Relaxed structures: TiRhCoAl

In TiRhCoAl, every Rh atom was replaced by Ag or Ir. Each began in the structure of TiRhCoAl, and the atoms and the lattice relaxed within its symmetry.

TiIrCoAl (Pmmm), spin-polarized, relaxed in PBEsol (VASP):
{"group": "Pmmm", "cell": {"a": 2.972, "b": 4.183, "c": 4.238}, "sites": [["Al", "1g", 0, 0.5, 0.5], ["Co", "1f", 0.5, 0.5, 0], ["Ir", "1d", 0.5, 0, 0.5], ["Ti", "1a", 0, 0, 0]]}

TiAgCoAl (Pmmm), held on the lattice of TiRhCoAl, spin-polarized, relaxed in PBEsol (VASP):
{"group": "Pmmm", "cell": {"a": 2.98, "b": 4.14, "c": 4.209}, "sites": [["Ag", "1d", 0.5, 0, 0.5], ["Al", "1g", 0, 0.5, 0.5], ["Co", "1f", 0.5, 0.5, 0], ["Ti", "1a", 0, 0, 0]]}
